Crystal record: PdAuIn3 (P2/c)

PdAuIn3 was modelled from Pd2In3 (P-3m1) by making a 2 + 2 superlattice of Pd and Au (11-20) planes.

We optimised the atoms and lattice with plane-wave r2SCAN in VASP, keeping the symmetry. For comparison we relaxed it with PBEsol (VASP) and the machine-learned potential PET-OMat-S.

Computing times, on virtual CPUs of a shared AMD EPYC server
Method | k-points | One run
r2SCAN (VASP) | 6×4×4 | 5.9 min on 16 CPUs
PBEsol (VASP) | 6×4×4 | 3.3 min on 16 CPUs
PET-OMat-S | n/a | under 1 s on 1 CPU
One run is the wall time to compute the 20-atom cell from scratch, at fixed geometry with those k-points, plus any analysis of its bands, orbitals and charges, which differs between methods.

The density of states is a broadened average over interpolated bands, and can be 20% or more from the value at the Fermi level itself.

The crystal is monoclinic (P2/c). Its primitive cell in fractional coordinates:
a, b, c = 5.651, 8.12, 9.255 Å; α, β, γ = 90°, 90°, 90.91°
Au 0.8143 0.669 0.9977
Au 0.8143 0.169 0.2523
Au 0.1857 0.331 0.9977
Au 0.1857 0.831 0.2523
Pd 0.8485 0.67 0.4994
Pd 0.8485 0.17 0.7506
Pd 0.1515 0.33 0.4994
Pd 0.1515 0.83 0.7506
In 0 0 0.9966
In 0 0 0.5057
In 0 0.5 0.2534
In 0 0.5 0.7443
In 0.3343 0.6712 0.9912
In 0.3543 0.6582 0.5096
In 0.3343 0.1712 0.2589
In 0.3543 0.1582 0.7404
In 0.6657 0.3288 0.9912
In 0.6457 0.3418 0.5096
In 0.6657 0.8288 0.2589
In 0.6457 0.8418 0.7404

Property | Method and value
Formation energy (eV/atom) | r2SCAN gives −0.372, PBEsol gives −0.327, PET-OMat-S gives −0.311
Volume per atom (Å³) | r2SCAN gives 21.23, PBEsol gives 20.79, PET-OMat-S gives 22.05
Bulk modulus (GPa) | PET-OMat-S gives 66
Density of states within 0.4 eV of E_F (states/eV per atom) | r2SCAN gives 0.29, PBEsol gives 0.30

It has no band gap in r2SCAN, and the states at the Fermi level are mainly In s, In p and Pd d.

At 0 K, PET-OMat-S finds no imaginary vibration in a supercell of 80 atoms.